Relaxed structures: CoPdNi2

Superlattices of CoPdNi2 and CoPdMn2 were built with (0001) interfaces. Each has n planes of Ni and then n of Mn, and n was varied. Each stands free: its atoms and lattice relaxed, so the two kinds of layer share one in-plane lattice. The two pure crystals are given unstrained, in the same structure.

CoPdNi2 (R-3m), spin-polarized, relaxed in BEEF-vdW (VASP):
{"group": "R-3m", "cell": {"a": 2.613, "c": 25.164}, "sites": [["Co", "3a", 0, 0, 0], ["Ni", "6c", 0, 0, 0.2553], ["Pd", "3b", 0, 0, 0.5]]}

CoPdMnNi (R3m), 1 + 1 superlattice, spin-polarized, relaxed in r2SCAN (our DFT code) (doubtful):
{"group": "R3m", "cell": {"a": 2.699, "c": 24.568}, "sites": [["Co", "3a", 0, 0, 0.9981], ["Mn", "3a", 0, 0, 0.7458], ["Ni", "3a", 0, 0, 0.255], ["Pd", "3a", 0, 0, 0.5011]]}

CoPdMnNi (R3m), 1 + 1 superlattice, spin-polarized, relaxed in HSE06 (our DFT code) (doubtful):
{"group": "R3m", "cell": {"a": 2.799, "c": 24.641}, "sites": [["Co", "3a", 0, 0, 0.0027], ["Mn", "3a", 0, 0, 0.2526], ["Ni", "3a", 0, 0, 0.7456], ["Pd", "3a", 0, 0, 0.4991]]}

CoPdMnNi (R-3m), 2 + 2 superlattice, spin-polarized, relaxed in r2SCAN (our DFT code) (doubtful):
{"group": "R-3m", "cell": {"a": 2.677, "c": 49.476}, "sites": [["Co", "3a", 0, 0, 0], ["Co", "3b", 0, 0, 0.5], ["Mn", "6c", 0, 0, 0.1265], ["Ni", "6c", 0, 0, 0.3717], ["Pd", "6c", 0, 0, 0.2514]]}

CoPdMnNi (P3m1), 3 + 3 superlattice, spin-polarized, relaxed in r2SCAN (our DFT code) (doubtful):
{"group": "P3m1", "cell": {"a": 2.685, "c": 24.686}, "sites": [["Co", "1a", 0, 0, 0.9977], ["Co", "1b", "1/3", "2/3", 0.6738], ["Co", "1c", "2/3", "1/3", 0.3306], ["Mn", "1a", 0, 0, 0.2501], ["Mn", "1b", "1/3", "2/3", 0.4118], ["Mn", "1c", "2/3", "1/3", 0.5922], ["Ni", "1a", 0, 0, 0.7493], ["Ni", "1b", "1/3", "2/3", 0.9214], ["Ni", "1c", "2/3", "1/3", 0.0742], ["Pd", "1a", 0, 0, 0.5023], ["Pd", "1b", "1/3", "2/3", 0.1612], ["Pd", "1c", "2/3", "1/3", 0.8353]]}

CoPdMnNi (R-3m), 4 + 4 superlattice, spin-polarized, relaxed in PBEsol (our DFT code):
{"group": "R-3m", "cell": {"a": 2.55, "c": 98.803}, "sites": [["Co", "6c", 0, 0, 0.1251], ["Co", "6c", 0, 0, 0.3748], ["Mn", "6c", 0, 0, 0.0613], ["Mn", "6c", 0, 0, 0.3112], ["Ni", "6c", 0, 0, 0.1887], ["Ni", "6c", 0, 0, 0.4388], ["Pd", "3a", 0, 0, 0], ["Pd", "3b", 0, 0, 0.5], ["Pd", "6c", 0, 0, 0.2501]]}

CoPdMnNi (R-3m), 4 + 4 superlattice, spin-polarized, relaxed in r2SCAN (our DFT code) (doubtful):
{"group": "R-3m", "cell": {"a": 2.679, "c": 98.946}, "sites": [["Co", "6c", 0, 0, 0.1238], ["Co", "6c", 0, 0, 0.3739], ["Mn", "6c", 0, 0, 0.1893], ["Mn", "6c", 0, 0, 0.4371], ["Ni", "6c", 0, 0, 0.0597], ["Ni", "6c", 0, 0, 0.3118], ["Pd", "3a", 0, 0, 0], ["Pd", "3b", 0, 0, 0.5], ["Pd", "6c", 0, 0, 0.2518]]}

CoPdMn2 (R-3m), spin-polarized, relaxed in BEEF-vdW (VASP):
{"group": "R-3m", "cell": {"a": 2.806, "c": 24.878}, "sites": [["Co", "3a", 0, 0, 0], ["Mn", "6c", 0, 0, 0.2558], ["Pd", "3b", 0, 0, 0.5]]}

CoPdMn2 (R-3m), spin-polarized, relaxed in r2SCAN (our DFT code) (doubtful):
{"group": "R-3m", "cell": {"a": 2.796, "c": 24.762}, "sites": [["Co", "3a", 0, 0, 0], ["Mn", "6c", 0, 0, 0.2548], ["Pd", "3b", 0, 0, 0.5]]}

CoPdMn2 (R-3m), spin-polarized, relaxed in HSE06 (our DFT code) (doubtful):
{"group": "R-3m", "cell": {"a": 2.876, "c": 25.084}, "sites": [["Co", "3a", 0, 0, 0], ["Mn", "6c", 0, 0, 0.2527], ["Pd", "3b", 0, 0, 0.5]]}
